Relaxed structures: SnWO5

In SnWO5, every Sn atom was replaced by Ti or Hf. Each began in the structure of SnWO5, and the atoms and the lattice relaxed within its symmetry.

TiWO5 (Pm), held on the lattice of SnWO5, relaxed in PBEsol (VASP):
{"group": "Pm", "cell": {"a": 3.794, "b": 3.778, "c": 6.73, "beta": 98.02}, "sites": [["O", "1a", 0.2496, 0, 0.9012], ["O", "1a", 0.4234, 0, 0.4842], ["O", "1a", 0.8231, 0, 0.1774], ["O", "1b", 0.3351, 0.5, 0.1984], ["O", "1b", 0.7156, 0.5, 0.7636], ["Ti", "1a", 0.6421, 0, 0.7657], ["W", "1a", 0.3111, 0, 0.2094]]}
